Relaxed structures: HfN

A uniaxial stress strained HfN along [0001]. Positive strain is tensile. The atoms and the rest of the lattice relaxed, so that the only stress is the imposed one.

HfN (P63/mmc), relaxed in WC (ABINIT):
{"group": "P6_3/mmc", "cell": {"a": 3.127, "c": 5.396}, "sites": [["Hf", "2c", "1/3", "2/3", 0.25], ["N", "2a", 0, 0, 0]]}

HfN (P63/mmc), -1.6% uniaxial strain along [0001], relaxed in PBE (VASP):
{"group": "P6_3/mmc", "cell": {"a": 3.159, "c": 5.352}, "sites": [["Hf", "2c", "1/3", "2/3", 0.25], ["N", "2a", 0, 0, 0]]}

HfN (P63/mmc), -1.6% uniaxial strain along [0001], relaxed in r2SCAN (VASP):
{"group": "P6_3/mmc", "cell": {"a": 3.143, "c": 5.326}, "sites": [["Hf", "2c", "1/3", "2/3", 0.25], ["N", "2a", 0, 0, 0]]}

HfN (P63/mmc), -0.8% uniaxial strain along [0001], relaxed in PBE (VASP):
{"group": "P6_3/mmc", "cell": {"a": 3.154, "c": 5.396}, "sites": [["Hf", "2c", "1/3", "2/3", 0.25], ["N", "2a", 0, 0, 0]]}

HfN (P63/mmc), -0.8% uniaxial strain along [0001], relaxed in r2SCAN (VASP):
{"group": "P6_3/mmc", "cell": {"a": 3.138, "c": 5.369}, "sites": [["Hf", "2c", "1/3", "2/3", 0.25], ["N", "2a", 0, 0, 0]]}

HfN (P63/mmc), +0.8% uniaxial strain along [0001], relaxed in PBE (VASP):
{"group": "P6_3/mmc", "cell": {"a": 3.145, "c": 5.483}, "sites": [["Hf", "2c", "1/3", "2/3", 0.25], ["N", "2a", 0, 0, 0]]}

HfN (P63/mmc), +0.8% uniaxial strain along [0001], relaxed in r2SCAN (VASP):
{"group": "P6_3/mmc", "cell": {"a": 3.129, "c": 5.455}, "sites": [["Hf", "2c", "1/3", "2/3", 0.25], ["N", "2a", 0, 0, 0]]}

HfN (P63/mmc), +1.6% uniaxial strain along [0001], relaxed in PBE (VASP):
{"group": "P6_3/mmc", "cell": {"a": 3.141, "c": 5.526}, "sites": [["Hf", "2c", "1/3", "2/3", 0.25], ["N", "2a", 0, 0, 0]]}

HfN (P63/mmc), +1.6% uniaxial strain along [0001], relaxed in WC (ABINIT):
{"group": "P6_3/mmc", "cell": {"a": 3.118, "c": 5.483}, "sites": [["Hf", "2c", "1/3", "2/3", 0.25], ["N", "2a", 0, 0, 0]]}

HfN (P63/mmc), +1.6% uniaxial strain along [0001], relaxed in r2SCAN (VASP):
{"group": "P6_3/mmc", "cell": {"a": 3.125, "c": 5.499}, "sites": [["Hf", "2c", "1/3", "2/3", 0.25], ["N", "2a", 0, 0, 0]]}

HfN (P63/mmc), +1.6% uniaxial strain along [0001], other dimensions held, relaxed in PBE (VASP):
{"group": "P6_3/mmc", "cell": {"a": 3.15, "c": 5.526}, "sites": [["Hf", "2c", "1/3", "2/3", 0.25], ["N", "2a", 0, 0, 0]]}

HfN (P63/mmc), +1.6% uniaxial strain along [0001], other dimensions held, relaxed in r2SCAN (VASP):
{"group": "P6_3/mmc", "cell": {"a": 3.134, "c": 5.499}, "sites": [["Hf", "2c", "1/3", "2/3", 0.25], ["N", "2a", 0, 0, 0]]}
